Trigonal MgGeZn2O4 from first principles

MgGeZn2O4 was built from MgCdZn2O4 (P3m1; itself made from ZnO by substitution) by replacing Cd by Ge.

How was it computed?
The geometry is from PBE (VASP, 520 eV cutoff) under symmetry constraints. Single-point runs followed with the hybrid HSE06 (VASP). Values from the machine-learned potential MACE-MPA-0 follow a separate relaxation.

Computing times, on virtual CPUs of a shared server
Method | k-points | One run
PBE (VASP) | 9×9×3 | 65 s on 1 CPU
r2SCAN (VASP) | 9×9×3 | 5.8 min on 1 CPU
HSE06 (VASP) | 5×5×1 | 7 min on 1 CPU
MACE-MPA-0 | n/a | under 1 s on 1 CPU
One run is the wall time to compute the 8-atom cell from scratch, at fixed geometry with those k-points, plus any analysis of its bands, orbitals and charges, which differs between methods.

A machine-learned potential finds that this structure, once disturbed, distorts and gains at least 53 meV per atom. The HSE06 k-mesh misses a band edge, which was reached by a step of 0.37 eV along the PBE bands.

Where are the atoms?
The crystal is trigonal (P3m1). Its primitive cell in JSON:
{"lattice_angstrom": [[3.3211, 0.0, 0.0], [-1.6605, 2.8761, 0.0], [0.0, 0.0, 11.1701]], "species": ["O", "O", "O", "O", "Mg", "Zn", "Zn", "Ge"], "fractional": [[0.0, 0.0, 0.4735], [0.6667, 0.3333, 0.1626], [0.0, 0.0, 0.9279], [0.6667, 0.3333, 0.7037], [0.0, 0.0, 0.7451], [0.6667, 0.3333, 0.9765], [0.6667, 0.3333, 0.5205], [0.0, 0.0, 0.2509]]}

What is known of its stability?
At 0 K, PBE finds a vibration that is very soft or unstable.

What does the calculation predict?
Band gap (eV): PBE gives 0.96, HSE06 gives 1.96
Formation energy (eV/atom): PBE gives −1.535, MACE-MPA-0 gives −1.674
Volume per atom (Å³): PBE gives 13.34, MACE-MPA-0 gives 13.43
Harmonic-mean electron mass (m_e): PBE gives 0.311

In PBE the gap is indirect; the valence edge is mainly O p and Ge s; the conduction edge is mainly Zn s, O s and Ge p. LDA in the program GPAW disagrees on the volume per atom, giving 12.20 Å³.